Cubic Ca3Ni4In4 from first principles

The starting structure is a calculated one from the Alexandria database (agm002141008).

Method
Our DFT code relaxed the cell in r2SCAN, with our DFT code's soft PAW datasets, plane waves to 500 eV, Gaussian smearing of 0.1 eV. That geometry also served for the hybrid HSE06 (our DFT code). A copy was also relaxed with PBEsol (our DFT code).

Computing times, on virtual CPUs of a shared AMD EPYC server
Method | k-points | One run
r2SCAN (our DFT code) | 6×6×6 | 74 s on 1 CPU
r2SCAN (VASP) | 6×6×6 | not given
PBEsol (our DFT code) | 6×6×6 | 37 s on 1 CPU
r2SCAN (our DFT code, second run) | 6×6×6 | 40 s on 1 CPU
HSE06 (our DFT code) | 6×6×6 | 1.9 min on 8 CPUs
HISS (our DFT code) | 6×6×6 | 2.9 min on 8 CPUs
One run is the wall time to compute the 11-atom cell from scratch, at fixed geometry with those k-points, plus any analysis of its bands, orbitals and charges, which differs between methods.

The properties listed below are for a state with no moment on Ni. HSE06 tends to make a metal's bands too wide and its moments too large, so a GGA is often nearer to measurement. The density of states is a broadened average over interpolated bands, and can be 20% or more from the value at the Fermi level itself.

Structure
The crystal is cubic (I-43m). Its primitive cell in JSON:
{"lattice_angstrom": [[-3.8692, 3.8692, 3.8692], [3.8692, -3.8692, 3.8692], [3.8692, 3.8692, -3.8692]], "species": ["Ca", "Ca", "Ca", "Ni", "Ni", "Ni", "Ni", "In", "In", "In", "In"], "fractional": [[0.5, 0.5, 0.0], [0.5, 0.0, 0.5], [0.0, 0.5, 0.5], [0.2268, 0.0, 0.0], [0.0, 0.2268, 0.0], [0.7732, 0.7732, 0.7732], [0.0, 0.0, 0.2268], [0.5965, 0.0, 0.0], [0.0, 0.5965, 0.0], [0.4035, 0.4035, 0.4035], [0.0, 0.0, 0.5965]]}

Properties
Property | r2SCAN | HSE06 | PBEsol
Formation energy (eV/atom) | −0.359 | n/a | −0.333
Volume per atom (Å³) | 21.06 | n/a | 20.67
Bulk modulus (GPa) | n/a | n/a | 75
Density of states within 0.4 eV of E_F (states/eV per atom) | 0.58 | 0.44 | 0.63

It has no band gap in r2SCAN. It has none in HSE06 or HISS either.

Stability
At 0 K, PBEsol finds no imaginary vibration at the zone centre.